Zn2SeTe (Pmmm)

This crystal was built from Cd2SeTe (Amm2; itself made from CdTe by substitution) by replacing Cd by Mn, then replacing Mn by Zn.

We optimised the atoms and lattice with plane-wave r2SCAN in VASP, keeping the symmetry. For comparison we relaxed it with PBE (GPAW) and the machine-learned potential PET-OMat-S.

Computing times, on virtual CPUs of a shared server
Method | k-points | One run
r2SCAN (VASP) | 10×6×6 | not given
r2SCAN (GPAW) | 10×6×6 | 13 min on 8 CPUs
PBE (GPAW) | 10×6×6 | 4.2 min on 4 CPUs
revTPSS (VASP) | 10×6×6 | not given
HSEsol (VASP) | 5×3×3 | not given
PET-OMat-S | n/a | under 1 s on 1 CPU
One run is the wall time to compute the 8-atom cell from scratch, at fixed geometry with those k-points, plus any analysis of its bands, orbitals and charges, which differs between methods.

To within 0.02 Å, the relaxed crystal has the higher symmetry P4/mmm. A machine-learned potential finds that this structure, once disturbed, distorts and gains at least 216 meV per atom. In a test of crystals so near a higher symmetry, about one in twenty had stopped over 1 meV per atom short of its minimum. The density of states is a broadened average over interpolated bands, and can be 20% or more from the value at the Fermi level itself. The orbitals' densities at the program's own Fermi level add up to more than the r2SCAN density of states. Two such values in three are over 10% too low, and some by half.

Property | r2SCAN | PBE | PET-OMat-S
Formation energy (eV/atom) | −0.333 | −0.251 | −0.253
Volume per atom (Å³) | 21.26 | 21.62 | 21.87
Bulk modulus (GPa) | n/a | n/a | 65
Density of states within 0.4 eV of E_F (states/eV per atom) | 0.27 | 0.34 | n/a
Shear modulus (GPa) | n/a | n/a | 30
Debye temperature from elasticity (K) | n/a | n/a | 257

It has no band gap in r2SCAN, and the states at the Fermi level are mainly Te p and Se p.

At 0 K, local-orbital PBE in the program SIESTA finds it unstable, with imaginary vibration at the zone centre (down to 64i cm⁻¹).

The crystal is orthorhombic (Pmmm). Its 8-atom cell in extended XYZ format, in Å:
8
Lattice="0 -2.7618 -2.7605 -5.5572 -2.7706 2.7719 -5.5579 2.77 -2.7713" pbc="T T T"
Se -5.558 -1.379 -2.763
Se -5.557 -4.149 0.009
Zn -5.558 1.387 -2.769
Zn -8.336 -1.379 -2.763
Zn -5.557 -1.383 0.003
Zn -2.779 -1.379 -2.763
Te -2.779 -1.383 0.003
Te -8.336 -1.384 0.003